Relaxed structures: CaZn2Sb2

In CaZn2Sb2, every Sb atom was replaced by P or As. Each began in the structure of CaZn2Sb2, and the atoms and the lattice relaxed within its symmetry.

CaZn2Sb2 (P-3m1), relaxed in PBEsol (VASP):
{"group": "P-3m1", "cell": {"a": 4.418, "c": 7.342}, "sites": [["Ca", "1a", 0, 0, 0], ["Sb", "2d", "1/3", "2/3", 0.2566], ["Zn", "2d", "1/3", "2/3", 0.633]]}

CaZn2As2 (P-3m1), held on the lattice of CaZn2Sb2, relaxed in PBEsol (VASP):
{"group": "P-3m1", "cell": {"a": 4.418, "c": 7.342}, "sites": [["As", "2d", "1/3", "2/3", 0.2688], ["Ca", "1a", 0, 0, 0], ["Zn", "2d", "1/3", "2/3", 0.6305]]}

CaZn2As2 (P-3m1), held on the lattice of CaZn2Sb2, relaxed in PBE (GPAW):
{"group": "P-3m1", "cell": {"a": 4.486, "c": 7.479}, "sites": [["As", "2d", "1/3", "2/3", 0.2691], ["Ca", "1a", 0, 0, 0], ["Zn", "2d", "1/3", "2/3", 0.6305]]}
